Relaxed structures: Mo2Se3Te

A uniaxial stress strained Mo2Se3Te along [11-20]. Positive strain is tensile. The atoms and the rest of the lattice relaxed, so that the only stress is the imposed one.

Mo2Se3Te (P3m1), +0.5% uniaxial strain along [11-20], relaxed in PBE+D3(BJ) (VASP):
{"group": "Cm", "cell": {"a": 5.764, "b": 3.348, "c": 12.951, "beta": 90.0}, "sites": [["Mo", "2a", 0.1666, 0.5, 0.7393], ["Mo", "2a", 0.3335, 0, 0.2539], ["Se", "2a", 0.1672, 0.5, 0.1263], ["Se", "2a", 0.1672, 0.5, 0.3819], ["Se", "2a", 0.3328, 0, 0.6129], ["Te", "2a", 0.3328, 0, 0.8858]]}

Mo2Se3Te (P3m1), +1% uniaxial strain along [11-20], relaxed in PBE+D3(BJ) (VASP):
{"group": "Cm", "cell": {"a": 5.758, "b": 3.365, "c": 12.94, "beta": 90.01}, "sites": [["Mo", "2a", 0.1665, 0.5, 0.7393], ["Mo", "2a", 0.3336, 0, 0.2539], ["Se", "2a", 0.1677, 0.5, 0.1263], ["Se", "2a", 0.1678, 0.5, 0.3818], ["Se", "2a", 0.3322, 0, 0.6129], ["Te", "2a", 0.3323, 0, 0.8857]]}

Mo2Se3Te (P3m1), +1% uniaxial strain along [11-20], other dimensions held, relaxed in PBE+D3(BJ) (VASP):
{"group": "Cm", "cell": {"a": 5.77, "b": 3.365, "c": 12.963, "beta": 90.0}, "sites": [["Mo", "2a", 0.1665, 0.5, 0.7394], ["Mo", "2a", 0.3335, 0, 0.2539], ["Se", "2a", 0.1675, 0.5, 0.3815], ["Se", "2a", 0.1675, 0.5, 0.1266], ["Se", "2a", 0.3324, 0, 0.6132], ["Te", "2a", 0.3324, 0, 0.8854]]}
